Computed properties of FePt2Ni (I-4m2)

This crystal was derived from FePt2Ni (P4/mmm) by relaxing it anew from a structure of space group I-4m2.

Structure relaxed by r2SCAN in our DFT code. Relaxed separately: PBEsol (our DFT code) and the machine-learned potential PET-OMat-S.

Computing times, on virtual CPUs of a shared AMD EPYC server
Method | k-points | One run
r2SCAN (our DFT code) | 14×14×14 | 3.5 min on 1 CPU
PBEsol (our DFT code) | 14×14×14 | 2 min on 1 CPU
LAK (VASP) | 14×14×14 | not given
RPA@PBEsol (VASP) | n/a | not given
PET-OMat-S | n/a | under 1 s on 1 CPU
PBEsol+DMFT (w2dynamics) | 14×14×14 | not given
One run is the wall time to compute the 4-atom cell from scratch, at fixed geometry with those k-points, plus any analysis of its bands, orbitals and charges, which differs between methods. The RPA's time for a cell covers about twenty starts of its program, on the primitive cell and several k-meshes, which count as one run. DMFT's k-points and times are for primitive cells, which can have fewer atoms, and one run covers its bands and all the iterations of its loop.

r2SCAN tends to overstate a metal's moments. Bulk FePt2Ni (I-4m2) was computed with parallel spins. At its relaxed geometry under PBEsol, one antiparallel start ends about 30 meV per magnetic atom higher, and no other order was tried.

Formation energy (eV/atom): r2SCAN gives −0.234, PBEsol gives −0.143, PET-OMat-S gives −0.179
Spin moment per atom (μB): r2SCAN gives 1.19, PBEsol gives 1.07
Volume per atom (Å³): r2SCAN gives 13.55, PBEsol gives 13.20, PET-OMat-S gives 13.23
Bulk modulus (GPa): r2SCAN gives 227, PBEsol gives 242, PET-OMat-S gives 204

It has no band gap in r2SCAN, and the states at the Fermi level are mainly Pt d and Ni d. Local-orbital PBEsol in the program CP2K has no result, as it didn't converge within the allowed steps. Dynamical mean-field theory (PBEsol+DMFT in w2dynamics; U = 6.6 eV and J = 0.82 eV on Fe d; U = 8.5 eV and J = 0.93 eV on Ni d) describes the paramagnet at 600 K. Such results depend on U and J. The paramagnet is a bad metal, in which d electrons of Fe scatter too strongly to form quasiparticles, so it has no mass enhancement. It has unscreened d moments of up to 2.7 μB.

A sample of this composition has been made, with a cell that fits P4/mmm (quoted by Stevens et al., 1978).

At 0 K, PBEsol finds no imaginary vibration at the zone centre. In r2SCAN another structure, of space group P4/mmm, lies 71 meV/atom lower. The RPA's numerical error is about 5 meV per atom in a crystal with a clear gap and 15 in one without (40 in a magnetic metal), or at times three times that, so it doesn't resolve smaller differences. Its formation energies count from magnetic elements whose own energies can be 0.1 to 0.2 eV per atom off. In RPA@PBEsol (VASP), at the r2SCAN geometry and so with some strain energy, this crystal's formation energy from the elements is −0.240 eV/atom, and another structure, of space group P4/mmm, lies 57 meV/atom lower.

data_FePt2Ni
_symmetry_space_group_name_H-M 'I-4m2'
_symmetry_Int_Tables_number 119
_cell_length_a 3.752
_cell_length_b 3.752
_cell_length_c 7.701
_cell_angle_alpha 90
_cell_angle_beta 90
_cell_angle_gamma 90
loop_
_atom_site_label
_atom_site_fract_x
_atom_site_fract_y
_atom_site_fract_z
Fe1 0 0 0
Ni1 0.5 0 0.25
Pt1 0 0 0.5
Pt2 0 0.5 0.25